Relaxed structures from a DFT study of Gd on Si's site in GeSi (F-43m)

They can include metastable forms and reference structures, such as a clean host or a free molecule. Learned potentials proposed many of the starting structures, and made any amorphous part.

A periodic cell (GdGe27Si26, charge -1), relaxed in r2SCAN:
54
Lattice="-8.3202 0 8.3202 0 8.3202 8.3202 -8.3202 8.3202 0" pbc="T T T"
Ge -2.816 5.512 2.792
Ge -8.386 11.012 2.863
Si -6.928 7.002 4.084
Si -4.183 4.141 4.192
Si -9.746 9.654 4.199
Ge -5.591 5.612 5.491
Ge -5.564 11.037 5.544
Ge -8.333 8.27 5.552
Ge -2.788 8.312 5.563
Ge -11.125 11.014 5.57
Ge -8.34 13.829 5.602
Si -7.001 4.212 6.899
Si -4.171 6.931 6.945
Si -6.961 9.675 6.946
Si -9.721 6.888 6.951
Si -12.523 9.589 6.971
Si -9.754 12.459 6.957
Ge -4.698 3.605 7.479
Ge -5.567 8.293 8.341
Ge -2.763 11.036 8.347
Ge -8.345 11.068 8.332
Ge -5.551 13.835 8.331
Ge -8.373 5.499 8.392
Ge -11.105 8.24 8.368
Ge -16.503 8.371 8.424
Ge -11.054 13.924 8.373
Gd -14.836 10.513 9.254
Si -6.959 6.912 9.737
Si -9.729 9.679 9.72
Si -4.171 9.671 9.736
Si -6.947 12.457 9.719
Si -9.644 15.313 9.709
Si -9.743 4.106 9.795
Si -12.517 6.905 9.767
Si -12.465 12.521 9.789
Ge -13.964 8.389 10.945
Ge -8.357 8.284 11.129
Ge -11.118 11.042 11.132
Ge -5.56 11.065 11.114
Ge -8.327 13.856 11.104
Ge -11.101 16.589 11.113
Ge -13.94 13.823 11.16
Si -9.738 6.887 12.518
Si -12.528 9.614 12.465
Si -6.945 9.675 12.502
Si -15.334 12.434 12.535
Si -9.708 12.463 12.49
Si -12.495 15.205 12.506
Ge -8.35 11.037 13.899
Ge -11.115 13.804 13.897
Ge -13.92 16.556 13.883
Si -9.691 9.612 15.306
Si -12.501 12.41 15.284
Si -15.31 15.219 15.296

A periodic cell (GdGe27Si26, charge +1), relaxed in r2SCAN:
54
Lattice="-8.3202 0 8.3202 0 8.3202 8.3202 -8.3202 8.3202 0" pbc="T T T"
Ge -0.476 2.958 3.253
Si -4.191 4.176 4.128
Si -6.917 6.995 4.074
Si -9.827 9.503 4.282
Ge -5.552 5.621 5.476
Ge -2.775 2.833 5.553
Ge -8.29 8.227 5.6
Ge -5.532 11.021 5.556
Si -6.9 4.146 6.825
Si -12.359 9.495 6.821
Si -9.687 6.813 6.949
Si -4.143 6.929 6.916
Si -6.937 9.675 6.951
Si -9.671 12.498 6.968
Ge -5.054 2.972 7.83
Ge -2.698 5.626 8.324
Ge -5.544 8.273 8.318
Ge -2.782 11.022 8.306
Ge -8.305 11.072 8.332
Ge -5.543 13.861 8.319
Ge -8.275 5.434 8.36
Ge -11.033 8.222 8.353
Ge -16.489 8.47 8.471
Si -9.805 4.143 9.733
Si -6.932 6.894 9.706
Si -12.558 6.987 9.723
Si -9.685 9.675 9.701
Si -4.177 9.674 9.712
Gd -15.242 10.753 9.704
Si -12.371 12.468 9.675
Si -6.931 12.485 9.706
Si -9.62 15.316 9.695
Ge -14.013 8.464 10.937
Ge -13.91 13.751 11.049
Ge -11.155 5.613 11.089
Ge -8.319 8.272 11.095
Ge -11.08 11.022 11.105
Ge -5.557 11.072 11.08
Ge -8.318 13.862 11.094
Ge -11.149 16.546 11.067
Si -12.515 9.623 12.44
Si -9.72 6.928 12.496
Si -6.924 9.674 12.461
Si -9.686 12.443 12.462
Si -12.498 15.13 12.46
Si -15.286 12.464 12.585
Ge -13.892 16.545 13.811
Ge -11.093 8.334 13.865
Ge -8.329 11.022 13.855
Ge -11.091 13.776 13.865
Ge -16.632 13.942 13.938
Si -9.669 9.625 15.289
Si -12.496 12.442 15.269
Si -15.265 15.314 15.339

A periodic cell (GdGe27Si26, atomic moments summing to 0.6 μB), relaxed in r2SCAN:
54
Lattice="-8.3202 0 8.3202 0 8.3202 8.3202 -8.3202 8.3202 0" pbc="T T T"
Ge -2.8 5.537 2.787
Ge -8.31 5.555 2.775
Ge -8.553 11.077 3.019
Si -6.921 7.018 4.078
Si -4.185 4.157 4.168
Si -9.821 9.62 4.289
Ge -5.57 5.635 5.469
Ge -5.54 11.032 5.543
Ge -8.32 8.265 5.573
Ge -2.766 8.321 5.555
Ge -11.163 11.09 5.631
Ge -8.317 13.873 5.593
Si -6.96 4.207 6.843
Si -9.701 6.859 6.949
Si -4.148 6.931 6.93
Si -6.942 9.678 6.945
Si -12.482 9.509 6.959
Si -9.705 12.489 6.969
Ge -4.811 3.376 7.597
Ge -5.546 8.29 8.327
Ge -2.762 11.033 8.321
Ge -8.318 11.072 8.333
Ge -5.538 13.843 8.323
Ge -8.323 5.48 8.376
Ge -11.061 8.214 8.386
Ge -16.448 8.453 8.448
Ge -10.994 13.976 8.358
Gd -14.951 10.67 9.473
Si -6.936 6.911 9.718
Si -9.698 9.678 9.713
Si -4.162 9.677 9.723
Si -12.376 12.543 9.739
Si -6.932 12.473 9.714
Si -9.6 15.361 9.713
Si -9.75 4.111 9.76
Si -12.521 6.916 9.762
Ge -13.957 8.415 10.945
Ge -8.327 8.281 11.114
Ge -11.088 11.038 11.116
Ge -5.551 11.069 11.097
Ge -13.914 13.802 11.106
Ge -11.112 16.59 11.109
Si -9.719 6.905 12.503
Si -12.505 9.622 12.456
Si -6.926 9.678 12.486
Si -15.3 12.439 12.538
Si -9.689 12.469 12.471
Si -12.486 15.181 12.488
Ge -8.336 11.036 13.87
Ge -11.1 13.795 13.883
Ge -13.913 16.542 13.854
Si -9.666 9.622 15.297
Si -12.492 12.422 15.273
Si -15.289 15.254 15.317

A periodic cell (GdGe27Si26, charge -1), relaxed in r2SCAN:
54
Lattice="-8.3202 0 8.3202 0 8.3202 8.3202 -8.3202 8.3202 0" pbc="T T T"
Ge -8.293 8.343 0.072
Ge -0.85 3.651 3.607
Si -4.156 4.178 4.142
Si -6.906 6.952 4.124
Si -9.714 9.66 4.123
Ge -5.569 5.55 5.499
Ge -8.307 8.297 5.529
Ge -11.132 11.041 5.543
Si -6.894 4.166 6.9
Si -9.726 6.949 6.921
Si -4.163 6.93 6.897
Si -12.521 9.71 6.936
Si -6.949 9.728 6.907
Si -9.721 12.493 6.878
Ge -5.54 2.758 8.299
Ge -2.763 5.538 8.29
Ge -8.288 5.557 8.271
Ge -11.124 8.328 8.313
Ge -5.545 8.334 8.282
Ge -8.338 11.12 8.289
Si -9.761 4.242 9.632
Si -12.472 12.492 9.636
Si -9.719 15.248 9.643
Si -12.57 7.026 9.709
Si -6.938 6.966 9.683
Si -9.722 9.731 9.677
Si -4.169 9.727 9.688
Si -6.946 12.505 9.682
Gd -15.811 10.418 10.125
Ge -11.169 5.637 11.047
Ge -5.518 5.559 11.025
Ge -2.79 8.291 11.038
Ge -14.007 8.4 11.005
Ge -8.331 8.352 11.072
Ge -11.13 11.091 11.071
Ge -5.555 11.119 11.074
Ge -8.335 13.885 11.077
Si -12.52 9.654 12.424
Si -9.717 6.971 12.457
Si -6.934 9.729 12.463
Si -15.193 12.546 12.482
Si -9.71 12.47 12.452
Si -12.49 15.264 12.465
Ge -11.111 8.346 13.835
Ge -13.852 11.077 13.832
Ge -11.094 13.863 13.842
Ge -8.3 5.617 13.882
Ge -5.568 8.323 13.858
Ge -8.329 11.088 13.87
Si -9.69 9.644 15.246
Si -12.49 12.499 15.24
Si -15.286 15.329 15.286
Ge -11.083 11.071 16.6
Ge -13.88 13.896 16.62

A periodic cell (GdGe27Si26, charge -1), relaxed in r2SCAN:
54
Lattice="-8.3202 0 8.3202 0 8.3202 8.3202 -8.3202 8.3202 0" pbc="T T T"
Ge -2.757 2.719 0.05
Ge -5.544 5.52 0.032
Ge -5.554 2.753 2.815
Ge -8.323 5.537 2.813
Ge -2.818 5.513 2.814
Ge -8.369 11.032 2.873
Si -6.928 6.998 4.121
Si -4.173 4.134 4.221
Si -9.717 9.655 4.204
Ge -5.583 5.605 5.516
Ge -8.326 8.277 5.58
Ge -2.785 8.302 5.583
Ge -11.102 11.002 5.578
Ge -5.558 11.043 5.565
Ge -8.34 13.823 5.634
Si -6.986 4.204 6.929
Si -9.709 6.888 6.978
Si -4.169 6.927 6.973
Si -12.508 9.594 6.98
Si -6.951 9.681 6.97
Si -9.758 12.452 6.983
Ge -4.702 3.586 7.515
Ge -8.359 5.499 8.42
Ge -11.095 8.249 8.388
Ge -16.53 8.345 8.445
Ge -5.559 8.299 8.364
Ge -8.331 11.078 8.352
Ge -11.061 13.911 8.399
Gd -14.851 10.471 9.247
Si -9.714 9.686 9.737
Si -6.94 12.467 9.744
Si -9.658 15.298 9.741
Si -9.737 4.113 9.816
Si -12.51 6.914 9.787
Si -6.952 6.919 9.76
Si -4.167 9.678 9.76
Si -12.474 12.504 9.809
Ge -13.968 8.386 10.978
Ge -8.351 8.289 11.149
Ge -11.099 16.597 11.139
Ge -11.111 11.037 11.152
Ge -13.943 13.821 11.179
Si -9.727 6.882 12.536
Si -12.523 9.611 12.488
Si -6.939 9.681 12.52
Si -9.707 12.462 12.515
Si -12.493 15.205 12.523
Si -15.333 12.439 12.559
Ge -8.344 11.035 13.923
Ge -11.106 13.816 13.917
Ge -13.918 16.559 13.902
Si -9.691 9.607 15.327
Si -12.489 12.42 15.301
Si -15.309 15.221 15.316

A periodic cell (GdGe64Si63, charge +1), relaxed in r2SCAN:
128
Lattice="-11.0936 0 11.0936 0 11.0936 11.0936 -11.0936 11.0936 0" pbc="T T T"
Ge -8.325 5.561 2.77
Ge -2.827 5.611 2.789
Ge -11.089 8.351 2.771
Ge -0.465 3.004 3.238
Si -9.68 9.764 4.109
Si -4.178 4.168 4.156
Si -6.942 6.954 4.154
Si -12.61 12.328 4.293
Ge -5.553 5.567 5.541
Ge -8.324 8.364 5.514
Ge -2.814 2.798 5.591
Ge -0.015 5.611 5.603
Ge -11.066 11.043 5.594
Ge -8.302 13.833 5.561
Si -6.94 4.168 6.915
Si -4.161 6.943 6.934
Si -9.715 6.976 6.892
Si -6.933 9.717 6.927
Si -15.253 12.453 6.937
Si -12.485 9.675 6.959
Si -9.712 12.481 6.952
Si -12.476 15.264 6.955
Ge -5.506 2.799 8.282
Ge -8.306 5.613 8.265
Ge -2.767 5.57 8.329
Ge -11.091 8.294 8.343
Ge -5.541 8.338 8.317
Ge -13.859 11.082 8.332
Ge -8.319 11.088 8.326
Ge -11.093 13.87 8.335
Ge -5.551 13.862 8.325
Ge -8.322 16.647 8.332
Si -9.69 4.179 9.623
Si -17.897 12.329 9.582
Si -12.473 6.884 9.715
Si -6.93 6.956 9.704
Si -15.23 9.674 9.706
Si -9.711 9.706 9.709
Si -4.152 9.719 9.708
Si -12.478 12.479 9.712
Si -6.937 12.48 9.713
Si -15.233 15.263 9.715
Si -9.708 15.263 9.717
Si -12.471 18.048 9.717
Ge -7.849 3.016 10.623
Ge -11.062 5.504 11.126
Ge -5.492 5.613 11.081
Ge -13.844 8.294 11.099
Ge -8.321 8.325 11.096
Ge -19.418 8.352 11.1
Ge -2.735 8.367 11.098
Ge -16.595 11.043 11.123
Ge -11.09 11.09 11.098
Ge -5.551 11.088 11.095
Ge -2.786 13.836 11.077
Ge -13.854 13.87 11.098
Ge -8.322 13.866 11.097
Ge -5.56 16.647 11.096
Ge -11.088 16.654 11.1
Ge -22.083 11.229 11.2
Si -12.563 4.176 12.498
Si -9.707 6.938 12.481
Si -15.294 6.974 12.473
Si -12.479 9.707 12.479
Si -6.934 9.705 12.485
Si -18.078 9.762 12.508
Si -15.237 12.481 12.478
Si -9.707 12.483 12.483
Si -4.176 12.481 12.486
Gd -20.796 13.463 12.478
Si -17.944 15.271 12.466
Si -12.472 15.264 12.482
Si -6.943 15.262 12.483
Si -15.211 18.071 12.487
Si -9.707 18.052 12.481
Si -12.428 20.86 12.459
Ge -8.354 5.502 13.837
Ge -2.819 11.044 13.846
Ge -19.521 11.226 13.759
Ge -11.092 8.325 13.866
Ge -16.673 8.362 13.865
Ge -13.863 11.088 13.871
Ge -8.323 11.088 13.865
Ge -16.628 13.833 13.887
Ge -11.092 13.867 13.867
Ge -5.559 13.869 13.866
Ge -13.858 16.647 13.867
Ge -16.662 19.386 13.866
Si -18.048 12.43 15.235
Si -15.245 15.256 15.248
Si -9.706 15.263 15.245
Si -18.036 17.977 15.247
Si -12.472 18.044 15.244
Si -12.484 6.956 15.258
Si -15.261 9.717 15.256
Si -9.703 9.705 15.254
Si -12.475 12.48 15.251
Si -6.938 12.479 15.251
Si -20.819 15.268 15.338
Si -15.281 20.769 15.26
Ge -13.871 8.337 16.647
Ge -16.637 11.107 16.644
Ge -11.093 11.087 16.637
Ge -5.555 11.086 16.635
Ge -13.862 13.862 16.638
Ge -8.323 13.868 16.628
Ge -16.637 16.618 16.645
Ge -11.093 16.647 16.629
Ge -19.417 19.386 16.621
Ge -13.87 19.401 16.642
Si -12.481 9.719 18.036
Si -15.255 12.487 18.027
Si -9.702 12.481 18.012
Si -18.035 15.256 18.037
Si -12.472 15.256 18.018
Si -15.253 18.016 18.029
Si -18.023 20.769 18.003
Si -20.795 18.07 18.071
Ge -8.344 11.045 19.37
Ge -13.872 11.11 19.409
Ge -11.111 13.835 19.403
Ge -13.87 16.616 19.412
Ge -16.64 19.4 19.413
Ge -11.09 8.366 19.452
Si -12.463 12.433 20.82
Si -15.265 15.256 20.809
Si -18.038 18.044 20.811
Si -20.825 20.86 20.854

A periodic cell (GdGe64Si63, charge +1), relaxed in r2SCAN:
128
Lattice="-11.0936 0 11.0936 0 11.0936 11.0936 -11.0936 11.0936 0" pbc="T T T"
Ge -5.559 5.558 0.003
Ge -8.323 5.561 2.772
Ge -2.825 5.605 2.795
Ge -11.085 8.357 2.766
Ge -0.458 3.017 3.232
Si -9.674 9.755 4.117
Si -4.175 4.159 4.163
Si -6.938 6.949 4.157
Si -12.61 12.34 4.294
Ge -11.092 5.559 5.535
Ge -5.55 5.564 5.544
Ge -8.32 8.357 5.523
Ge -2.818 2.787 5.595
Ge -0.02 5.605 5.599
Ge -11.07 11.047 5.587
Ge -8.304 13.839 5.563
Si -6.931 4.159 6.92
Si -4.16 6.941 6.935
Si -9.71 6.966 6.898
Si -6.93 9.718 6.927
Si -15.25 12.445 6.934
Si -12.483 9.673 6.956
Si -9.713 12.478 6.95
Si -12.481 15.253 6.951
Ge -5.496 2.787 8.272
Ge -8.3 5.602 8.273
Ge -2.768 5.566 8.327
Ge -11.09 8.294 8.341
Ge -5.541 8.34 8.316
Ge -13.857 11.082 8.329
Ge -8.318 11.091 8.325
Ge -11.092 13.871 8.333
Ge -5.553 13.866 8.327
Ge -8.323 16.653 8.332
Si -9.698 4.179 9.631
Si -17.893 12.344 9.577
Si -12.48 6.887 9.71
Si -6.928 6.954 9.703
Si -15.232 9.675 9.703
Si -9.712 9.706 9.708
Si -4.151 9.719 9.705
Si -12.478 12.478 9.711
Si -6.939 12.48 9.713
Si -15.238 15.253 9.706
Si -9.708 15.263 9.715
Si -12.474 18.045 9.715
Ge -7.857 3.025 10.631
Ge -11.069 5.518 11.125
Ge -5.498 5.602 11.075
Ge -13.849 8.297 11.099
Ge -8.318 8.329 11.092
Ge -19.421 8.355 11.103
Ge -2.747 8.359 11.096
Ge -16.602 11.048 11.118
Ge -11.091 11.095 11.098
Ge -5.55 11.092 11.093
Ge -2.789 13.84 11.078
Ge -13.856 13.871 11.097
Ge -8.322 13.872 11.096
Ge -11.09 16.656 11.099
Ge -22.109 11.219 11.171
Si -12.563 4.179 12.496
Si -9.707 6.945 12.482
Si -15.291 6.969 12.478
Si -12.48 9.707 12.477
Si -6.933 9.706 12.486
Si -18.072 9.756 12.513
Si -15.238 12.478 12.475
Si -9.706 12.485 12.482
Si -4.175 12.479 12.488
Gd -20.797 13.41 12.48
Si -17.95 15.272 12.473
Si -12.473 15.263 12.48
Si -6.941 15.262 12.483
Si -9.706 18.046 12.482
Si -15.217 18.062 12.484
Si -12.435 20.851 12.45
Ge -8.349 5.519 13.844
Ge -2.811 11.049 13.846
Ge -19.491 11.218 13.789
Ge -11.097 8.329 13.871
Ge -5.566 8.296 13.865
Ge -16.666 8.358 13.868
Ge -13.863 11.091 13.871
Ge -8.323 11.095 13.866
Ge -16.624 13.839 13.886
Ge -11.092 13.873 13.867
Ge -5.558 13.871 13.866
Ge -13.856 16.653 13.866
Si -18.037 12.443 15.245
Si -12.475 12.48 15.25
Si -15.241 15.257 15.246
Si -9.705 15.261 15.248
Si -12.468 18.047 15.241
Si -12.486 6.954 15.261
Si -15.262 9.718 15.258
Si -9.703 9.707 15.255
Si -6.936 12.478 15.252
Si -20.815 15.273 15.336
Si -18.031 17.983 15.254
Si -15.275 20.769 15.258
Ge -13.873 8.34 16.648
Ge -8.325 8.299 16.624
Ge -16.633 11.112 16.649
Ge -11.096 11.093 16.639
Ge -5.554 11.085 16.633
Ge -13.862 13.866 16.636
Ge -8.321 13.87 16.631
Ge -16.637 16.617 16.646
Ge -13.87 19.4 16.642
Si -12.483 9.719 18.037
Si -15.254 12.493 18.027
Si -9.7 12.479 18.014
Si -18.037 15.256 18.041
Si -12.471 15.256 18.013
Si -15.254 18.013 18.028
Si -18.022 20.771 18.007
Si -20.798 18.063 18.066
Ge -11.092 8.36 19.443
Ge -13.876 11.114 19.406
Ge -8.341 11.05 19.379
Ge -11.111 13.84 19.399
Ge -13.872 16.614 19.409
Ge -16.639 19.401 19.412
Si -12.471 12.445 20.81
Si -15.268 15.255 20.81
Si -18.039 18.045 20.813
Si -20.83 20.85 20.848

A periodic cell (GdGe64Si63, atomic moments summing to 0.6 μB), relaxed in r2SCAN:
128
Lattice="-11.0936 0 11.0936 0 11.0936 11.0936 -11.0936 11.0936 0" pbc="T T T"
Ge -5.551 2.78 2.775
Ge -8.322 5.562 2.772
Ge -2.804 5.584 2.783
Ge -11.084 8.359 2.765
Ge -0.223 2.805 2.997
Si -9.683 9.773 4.112
Si -4.17 4.167 4.165
Si -6.939 6.949 4.162
Si -12.587 12.429 4.267
Ge -8.319 2.781 5.54
Ge -11.091 5.566 5.535
Ge -5.556 5.558 5.549
Ge -13.868 8.319 5.548
Ge -8.323 8.377 5.51
Ge -8.318 13.859 5.545
Ge -2.815 2.789 5.589
Ge -0.007 5.579 5.575
Ge -11.091 11.081 5.562
Si -6.935 4.159 6.934
Si -4.163 6.938 6.936
Si -9.712 6.993 6.88
Si -12.48 9.695 6.945
Si -6.93 9.72 6.93
Si -15.248 12.464 6.927
Si -9.712 12.484 6.937
Si -12.485 15.259 6.943
Ge -8.327 5.616 8.261
Ge -2.776 5.558 8.329
Ge -11.095 8.313 8.33
Ge -5.546 8.335 8.32
Ge -13.863 11.094 8.321
Ge -8.322 11.099 8.321
Ge -16.615 13.846 8.293
Ge -11.094 13.873 8.325
Ge -5.549 13.871 8.323
Si -9.741 4.221 9.631
Si -17.963 12.368 9.643
Si -12.481 6.91 9.71
Si -6.93 6.945 9.706
Si -15.242 9.697 9.703
Si -9.709 9.709 9.706
Si -4.154 9.721 9.703
Si -12.48 12.483 9.707
Si -6.937 12.484 9.71
Si -15.254 15.252 9.708
Si -9.71 15.262 9.71
Si -12.48 18.041 9.712
Ge -7.649 3.355 10.425
Ge -11.107 5.533 11.14
Ge -16.646 5.557 11.094
Ge -19.417 8.348 11.096
Ge -13.861 8.312 11.095
Ge -8.318 8.329 11.092
Ge -2.734 8.376 11.095
Ge -16.619 11.056 11.127
Ge -11.093 11.098 11.095
Ge -5.547 11.098 11.093
Ge -22.115 11.175 11.127
Ge -13.86 13.875 11.094
Ge -8.321 13.877 11.096
Ge -2.772 13.859 11.091
Ge -16.58 16.707 11.103
Ge -11.091 16.655 11.097
Gd -20.562 13.277 12.223
Si -12.527 4.153 12.535
Si -9.709 6.946 12.482
Si -15.271 6.951 12.48
Si -18.049 9.724 12.52
Si -12.482 9.709 12.478
Si -6.932 9.71 12.482
Si -15.244 12.485 12.478
Si -9.707 12.487 12.481
Si -4.165 12.483 12.484
Si -17.951 15.312 12.517
Si -12.476 15.264 12.48
Si -6.936 15.263 12.484
Si -9.705 18.047 12.479
Si -15.199 18.087 12.485
Si -12.433 20.862 12.458
Ge -19.453 11.185 13.79
Ge -8.365 5.535 13.879
Ge -16.647 8.331 13.865
Ge -11.1 8.329 13.873
Ge -5.556 8.312 13.868
Ge -13.867 11.094 13.871
Ge -8.321 11.098 13.866
Ge -2.788 11.081 13.862
Ge -16.628 13.844 13.895
Ge -11.093 13.875 13.868
Ge -13.853 16.663 13.865
Si -15.241 15.267 15.246
Si -12.468 18.052 15.243
Si -12.486 6.943 15.261
Si -15.261 9.711 15.257
Si -9.704 9.71 15.255
Si -18.038 12.447 15.253
Si -12.478 12.484 15.252
Si -6.933 12.482 15.253
Si -20.852 15.245 15.297
Si -9.705 15.264 15.251
Si -18.029 18.004 15.255
Si -15.263 20.788 15.252
Ge -13.871 8.332 16.645
Ge -8.321 8.312 16.634
Ge -16.631 11.11 16.649
Ge -11.097 11.095 16.64
Ge -5.546 11.092 16.635
Ge -13.863 13.876 16.636
Ge -16.641 16.629 16.646
Si -12.484 9.713 18.034
Si -15.253 12.495 18.024
Si -9.703 12.485 18.017
Si -18.038 15.252 18.032
Si -12.474 15.266 18.016
Si -20.801 18.043 18.042
Si -15.254 18.024 18.026
Si -18.022 20.791 18.015
Ge -11.094 8.328 19.417
Ge -13.877 11.113 19.402
Ge -8.353 11.056 19.393
Ge -11.119 13.844 19.402
Ge -13.873 16.63 19.413
Ge -19.415 16.65 19.419
Ge -16.641 19.411 19.414
Si -12.48 12.447 20.811
Si -15.258 15.253 20.81
Si -18.036 18.04 20.808
Si -20.84 20.812 20.818

A periodic cell (GdGe64Si63, charge -1), relaxed in r2SCAN:
128
Lattice="-11.0936 0 11.0936 0 11.0936 11.0936 -11.0936 11.0936 0" pbc="T T T"
Ge -5.55 5.553 0.003
Ge -8.326 8.333 0.005
Ge -11.06 11.101 0.065
Ge -5.544 2.773 2.78
Ge -11.097 8.329 2.776
Ge -0.838 3.594 3.618
Si -4.143 4.155 4.159
Si -6.936 6.937 4.154
Si -9.665 9.699 4.151
Si -12.497 12.393 4.17
Ge -5.545 5.54 5.529
Ge -8.328 8.304 5.546
Ge -8.29 13.831 5.542
Ge -11.064 11.049 5.553
Ge -13.902 13.802 5.572
Si -6.929 4.165 6.922
Si -9.711 6.938 6.929
Si -4.156 6.926 6.926
Si -12.484 9.703 6.938
Si -6.933 9.703 6.92
Si -9.711 12.48 6.93
Si -12.481 15.245 6.904
Si -15.295 12.464 6.968
Ge -11.088 2.759 8.347
Ge -5.553 2.776 8.323
Ge -8.318 5.562 8.289
Ge -11.101 8.313 8.325
Ge -5.544 8.32 8.311
Ge -19.415 11.086 8.33
Ge -13.878 11.086 8.324
Ge -8.318 11.089 8.312
Ge -11.102 13.868 8.312
Ge -13.851 16.628 8.309
Ge -8.324 16.648 8.324
Si -9.64 4.152 9.684
Si -12.483 6.923 9.712
Si -6.925 6.93 9.695
Si -15.257 9.704 9.711
Si -9.707 9.707 9.702
Si -4.153 9.7 9.702
Si -18.011 12.485 9.69
Si -12.484 12.48 9.7
Si -6.931 12.479 9.702
Si -15.243 15.257 9.697
Si -9.711 15.252 9.701
Si -12.478 18.025 9.7
Ge -11.046 5.536 11.061
Ge -13.873 8.318 11.093
Ge -8.314 8.317 11.085
Ge -16.653 11.088 11.097
Ge -11.095 11.093 11.088
Ge -5.544 11.087 11.089
Ge -19.36 13.843 11.059
Ge -2.766 13.828 11.069
Ge -13.871 13.86 11.092
Ge -8.319 13.866 11.09
Ge -11.091 16.64 11.093
Ge -16.61 16.654 11.085
Ge -13.876 19.386 11.092
Si -12.522 4.209 12.425
Si -17.994 15.252 12.419
Si -12.487 20.775 12.436
Si -9.705 6.941 12.478
Si -15.312 6.997 12.476
Si -12.48 9.704 12.476
Si -6.93 9.704 12.48
Si -18.082 9.758 12.501
Si -15.264 12.481 12.48
Si -9.705 12.479 12.477
Si -4.163 12.477 12.483
Si -12.482 15.252 12.476
Si -6.93 15.252 12.482
Si -15.253 18.027 12.481
Si -9.712 18.034 12.483
Gd -21.311 13.155 12.893
Ge -8.281 5.539 13.818
Ge -13.922 5.605 13.83
Ge -19.511 11.154 13.813
Ge -13.878 22.139 13.833
Ge -11.098 8.319 13.872
Ge -16.689 8.368 13.861
Ge -13.868 11.092 13.86
Ge -8.316 11.092 13.868
Ge -16.663 13.855 13.866
Ge -11.094 13.864 13.866
Ge -13.87 16.634 13.868
Ge -8.323 16.638 13.862
Ge -16.643 19.405 13.873
Si -18.036 12.42 15.233
Si -15.259 15.238 15.245
Si -12.475 18.022 15.249
Si -12.48 6.927 15.253
Si -15.257 9.711 15.252
Si -9.703 9.704 15.253
Si -12.481 12.477 15.253
Si -6.93 12.479 15.256
Si -20.735 15.287 15.279
Si -9.705 15.251 15.255
Si -18.03 18.017 15.255
Si -15.258 20.793 15.257
Ge -13.864 8.321 16.633
Ge -16.633 11.099 16.642
Ge -11.089 11.091 16.641
Ge -13.867 13.863 16.644
Ge -8.322 13.859 16.643
Ge -16.638 16.628 16.637
Ge -11.096 16.633 16.645
Ge -19.411 19.41 16.646
Ge -13.865 19.404 16.64
Ge -16.645 22.178 16.648
Ge -22.145 16.685 16.679
Si -12.482 9.708 18.027
Si -15.258 12.48 18.028
Si -9.708 12.478 18.036
Si -12.47 15.238 18.038
Si -18.035 15.259 18.028
Si -15.254 18.02 18.026
Si -18.03 20.796 18.027
Si -20.796 18.082 18.072
Ge -11.09 8.355 19.446
Ge -13.875 11.096 19.401
Ge -16.64 13.875 19.414
Ge -13.864 16.629 19.412
Ge -16.641 19.406 19.414
Si -12.464 12.414 20.804
Si -15.251 15.258 20.809
Si -18.034 18.031 20.807
Si -20.819 20.828 20.833
